Relaxed structures: Mo4STe7

A uniaxial stress strained Mo4STe7 along [0001]. Positive strain is tensile. The atoms and the rest of the lattice relaxed, so that the only stress is the imposed one.

Mo4STe7 (P3m1), relaxed in r2SCAN+rVV10 (our DFT code):
{"group": "P3m1", "cell": {"a": 3.494, "c": 27.905}, "sites": [["Mo", "1b", "1/3", "2/3", 0.1327], ["Mo", "1b", "1/3", "2/3", 0.6212], ["Mo", "1c", "2/3", "1/3", 0.364], ["Mo", "1c", "2/3", "1/3", 0.877], ["S", "1b", "1/3", "2/3", 0.3131], ["Te", "1b", "1/3", "2/3", 0.4298], ["Te", "1b", "1/3", "2/3", 0.8121], ["Te", "1b", "1/3", "2/3", 0.942], ["Te", "1c", "2/3", "1/3", 0.0678], ["Te", "1c", "2/3", "1/3", 0.1977], ["Te", "1c", "2/3", "1/3", 0.5563], ["Te", "1c", "2/3", "1/3", 0.6862]]}

Mo4STe7 (P3m1), relaxed in LDA (GPAW):
{"group": "P3m1", "cell": {"a": 3.418, "c": 26.972}, "sites": [["Mo", "1b", "1/3", "2/3", 0.1325], ["Mo", "1b", "1/3", "2/3", 0.6212], ["Mo", "1c", "2/3", "1/3", 0.364], ["Mo", "1c", "2/3", "1/3", 0.8769], ["S", "1b", "1/3", "2/3", 0.3116], ["Te", "1b", "1/3", "2/3", 0.432], ["Te", "1b", "1/3", "2/3", 0.8099], ["Te", "1b", "1/3", "2/3", 0.9441], ["Te", "1c", "2/3", "1/3", 0.0655], ["Te", "1c", "2/3", "1/3", 0.1996], ["Te", "1c", "2/3", "1/3", 0.5543], ["Te", "1c", "2/3", "1/3", 0.6884]]}

Mo4STe7 (P3m1), -1% uniaxial strain along [0001], relaxed in r2SCAN+rVV10 (our DFT code):
{"group": "P3m1", "cell": {"a": 3.497, "c": 27.625}, "sites": [["Mo", "1b", "1/3", "2/3", 0.1326], ["Mo", "1b", "1/3", "2/3", 0.6212], ["Mo", "1c", "2/3", "1/3", 0.3641], ["Mo", "1c", "2/3", "1/3", 0.8769], ["S", "1b", "1/3", "2/3", 0.3128], ["Te", "1b", "1/3", "2/3", 0.4305], ["Te", "1b", "1/3", "2/3", 0.8115], ["Te", "1b", "1/3", "2/3", 0.9425], ["Te", "1c", "2/3", "1/3", 0.0672], ["Te", "1c", "2/3", "1/3", 0.1981], ["Te", "1c", "2/3", "1/3", 0.5558], ["Te", "1c", "2/3", "1/3", 0.6868]]}

Mo4STe7 (P3m1), -1% uniaxial strain along [0001], relaxed in rVV10 (our DFT code):
{"group": "P3m1", "cell": {"a": 3.553, "c": 27.703}, "sites": [["Mo", "1b", "1/3", "2/3", 0.1328], ["Mo", "1b", "1/3", "2/3", 0.621], ["Mo", "1c", "2/3", "1/3", 0.3637], ["Mo", "1c", "2/3", "1/3", 0.877], ["S", "1b", "1/3", "2/3", 0.3121], ["Te", "1b", "1/3", "2/3", 0.4311], ["Te", "1b", "1/3", "2/3", 0.8107], ["Te", "1b", "1/3", "2/3", 0.9435], ["Te", "1c", "2/3", "1/3", 0.0665], ["Te", "1c", "2/3", "1/3", 0.1992], ["Te", "1c", "2/3", "1/3", 0.5547], ["Te", "1c", "2/3", "1/3", 0.6875]]}

Mo4STe7 (P3m1), -1% uniaxial strain along [0001], relaxed in LDA (GPAW):
{"group": "P3m1", "cell": {"a": 3.421, "c": 26.708}, "sites": [["Mo", "1b", "1/3", "2/3", 0.1324], ["Mo", "1b", "1/3", "2/3", 0.6212], ["Mo", "1c", "2/3", "1/3", 0.3641], ["Mo", "1c", "2/3", "1/3", 0.8769], ["S", "1b", "1/3", "2/3", 0.3113], ["Te", "1b", "1/3", "2/3", 0.4327], ["Te", "1b", "1/3", "2/3", 0.8093], ["Te", "1b", "1/3", "2/3", 0.9446], ["Te", "1c", "2/3", "1/3", 0.0648], ["Te", "1c", "2/3", "1/3", 0.2], ["Te", "1c", "2/3", "1/3", 0.5537], ["Te", "1c", "2/3", "1/3", 0.689]]}

Mo4STe7 (P3m1), -2% uniaxial strain along [0001], relaxed in r2SCAN+rVV10 (our DFT code):
{"group": "P3m1", "cell": {"a": 3.5, "c": 27.346}, "sites": [["Mo", "1b", "1/3", "2/3", 0.1326], ["Mo", "1b", "1/3", "2/3", 0.6212], ["Mo", "1c", "2/3", "1/3", 0.3641], ["Mo", "1c", "2/3", "1/3", 0.8769], ["S", "1b", "1/3", "2/3", 0.3124], ["Te", "1b", "1/3", "2/3", 0.431], ["Te", "1b", "1/3", "2/3", 0.8109], ["Te", "1b", "1/3", "2/3", 0.943], ["Te", "1c", "2/3", "1/3", 0.0666], ["Te", "1c", "2/3", "1/3", 0.1986], ["Te", "1c", "2/3", "1/3", 0.5553], ["Te", "1c", "2/3", "1/3", 0.6874]]}

Mo4STe7 (P3m1), -2% uniaxial strain along [0001], relaxed in rVV10 (our DFT code):
{"group": "P3m1", "cell": {"a": 3.557, "c": 27.423}, "sites": [["Mo", "1b", "1/3", "2/3", 0.1328], ["Mo", "1b", "1/3", "2/3", 0.621], ["Mo", "1c", "2/3", "1/3", 0.3638], ["Mo", "1c", "2/3", "1/3", 0.8769], ["S", "1b", "1/3", "2/3", 0.3117], ["Te", "1b", "1/3", "2/3", 0.4317], ["Te", "1b", "1/3", "2/3", 0.8101], ["Te", "1b", "1/3", "2/3", 0.9439], ["Te", "1c", "2/3", "1/3", 0.066], ["Te", "1c", "2/3", "1/3", 0.1997], ["Te", "1c", "2/3", "1/3", 0.5542], ["Te", "1c", "2/3", "1/3", 0.6881]]}

Mo4STe7 (P3m1), -2% uniaxial strain along [0001], relaxed in LDA (GPAW):
{"group": "P3m1", "cell": {"a": 3.424, "c": 26.439}, "sites": [["Mo", "1b", "1/3", "2/3", 0.1323], ["Mo", "1b", "1/3", "2/3", 0.6212], ["Mo", "1c", "2/3", "1/3", 0.3642], ["Mo", "1c", "2/3", "1/3", 0.8768], ["S", "1b", "1/3", "2/3", 0.3109], ["Te", "1b", "1/3", "2/3", 0.4333], ["Te", "1b", "1/3", "2/3", 0.8088], ["Te", "1b", "1/3", "2/3", 0.9451], ["Te", "1c", "2/3", "1/3", 0.0643], ["Te", "1c", "2/3", "1/3", 0.2005], ["Te", "1c", "2/3", "1/3", 0.5531], ["Te", "1c", "2/3", "1/3", 0.6895]]}

Mo4STe7 (P3m1), -3% uniaxial strain along [0001], relaxed in r2SCAN+rVV10 (our DFT code):
{"group": "P3m1", "cell": {"a": 3.503, "c": 27.067}, "sites": [["Mo", "1b", "1/3", "2/3", 0.1325], ["Mo", "1b", "1/3", "2/3", 0.6212], ["Mo", "1c", "2/3", "1/3", 0.3642], ["Mo", "1c", "2/3", "1/3", 0.8768], ["S", "1b", "1/3", "2/3", 0.312], ["Te", "1b", "1/3", "2/3", 0.4317], ["Te", "1b", "1/3", "2/3", 0.8103], ["Te", "1b", "1/3", "2/3", 0.9435], ["Te", "1c", "2/3", "1/3", 0.066], ["Te", "1c", "2/3", "1/3", 0.1991], ["Te", "1c", "2/3", "1/3", 0.5547], ["Te", "1c", "2/3", "1/3", 0.6879]]}

Mo4STe7 (P3m1), -3% uniaxial strain along [0001], relaxed in rVV10 (our DFT code):
{"group": "P3m1", "cell": {"a": 3.561, "c": 27.143}, "sites": [["Mo", "1b", "1/3", "2/3", 0.1327], ["Mo", "1b", "1/3", "2/3", 0.621], ["Mo", "1c", "2/3", "1/3", 0.3639], ["Mo", "1c", "2/3", "1/3", 0.8769], ["S", "1b", "1/3", "2/3", 0.3114], ["Te", "1b", "1/3", "2/3", 0.4323], ["Te", "1b", "1/3", "2/3", 0.8095], ["Te", "1b", "1/3", "2/3", 0.9444], ["Te", "1c", "2/3", "1/3", 0.0654], ["Te", "1c", "2/3", "1/3", 0.2002], ["Te", "1c", "2/3", "1/3", 0.5537], ["Te", "1c", "2/3", "1/3", 0.6886]]}

Mo4STe7 (P3m1), -3% uniaxial strain along [0001], relaxed in LDA (GPAW):
{"group": "P3m1", "cell": {"a": 3.428, "c": 26.169}, "sites": [["Mo", "1b", "1/3", "2/3", 0.1323], ["Mo", "1b", "1/3", "2/3", 0.6212], ["Mo", "1c", "2/3", "1/3", 0.3642], ["Mo", "1c", "2/3", "1/3", 0.8768], ["S", "1b", "1/3", "2/3", 0.3105], ["Te", "1b", "1/3", "2/3", 0.4339], ["Te", "1b", "1/3", "2/3", 0.8082], ["Te", "1b", "1/3", "2/3", 0.9456], ["Te", "1c", "2/3", "1/3", 0.0637], ["Te", "1c", "2/3", "1/3", 0.201], ["Te", "1c", "2/3", "1/3", 0.5526], ["Te", "1c", "2/3", "1/3", 0.69]]}

Mo4STe7 (P3m1), -3% uniaxial strain along [0001], other dimensions held, relaxed in r2SCAN+rVV10 (our DFT code):
{"group": "P3m1", "cell": {"a": 3.494, "c": 27.067}, "sites": [["Mo", "1b", "1/3", "2/3", 0.1325], ["Mo", "1b", "1/3", "2/3", 0.6212], ["Mo", "1c", "2/3", "1/3", 0.3642], ["Mo", "1c", "2/3", "1/3", 0.8769], ["S", "1b", "1/3", "2/3", 0.3119], ["Te", "1b", "1/3", "2/3", 0.4318], ["Te", "1b", "1/3", "2/3", 0.8103], ["Te", "1b", "1/3", "2/3", 0.9437], ["Te", "1c", "2/3", "1/3", 0.0658], ["Te", "1c", "2/3", "1/3", 0.1992], ["Te", "1c", "2/3", "1/3", 0.5545], ["Te", "1c", "2/3", "1/3", 0.688]]}

Mo4STe7 (P3m1), -3% uniaxial strain along [0001], other dimensions held, relaxed in rVV10 (our DFT code):
{"group": "P3m1", "cell": {"a": 3.549, "c": 27.143}, "sites": [["Mo", "1b", "1/3", "2/3", 0.1328], ["Mo", "1b", "1/3", "2/3", 0.621], ["Mo", "1c", "2/3", "1/3", 0.3638], ["Mo", "1c", "2/3", "1/3", 0.8768], ["S", "1b", "1/3", "2/3", 0.3113], ["Te", "1b", "1/3", "2/3", 0.4324], ["Te", "1b", "1/3", "2/3", 0.8094], ["Te", "1b", "1/3", "2/3", 0.9445], ["Te", "1c", "2/3", "1/3", 0.0653], ["Te", "1c", "2/3", "1/3", 0.2003], ["Te", "1c", "2/3", "1/3", 0.5536], ["Te", "1c", "2/3", "1/3", 0.6887]]}

Mo4STe7 (P3m1), -3% uniaxial strain along [0001], other dimensions held, relaxed in LDA (GPAW):
{"group": "P3m1", "cell": {"a": 3.418, "c": 26.169}, "sites": [["Mo", "1b", "1/3", "2/3", 0.1323], ["Mo", "1b", "1/3", "2/3", 0.6212], ["Mo", "1c", "2/3", "1/3", 0.3642], ["Mo", "1c", "2/3", "1/3", 0.8768], ["S", "1b", "1/3", "2/3", 0.3103], ["Te", "1b", "1/3", "2/3", 0.434], ["Te", "1b", "1/3", "2/3", 0.8081], ["Te", "1b", "1/3", "2/3", 0.9458], ["Te", "1c", "2/3", "1/3", 0.0636], ["Te", "1c", "2/3", "1/3", 0.2012], ["Te", "1c", "2/3", "1/3", 0.5525], ["Te", "1c", "2/3", "1/3", 0.6901]]}
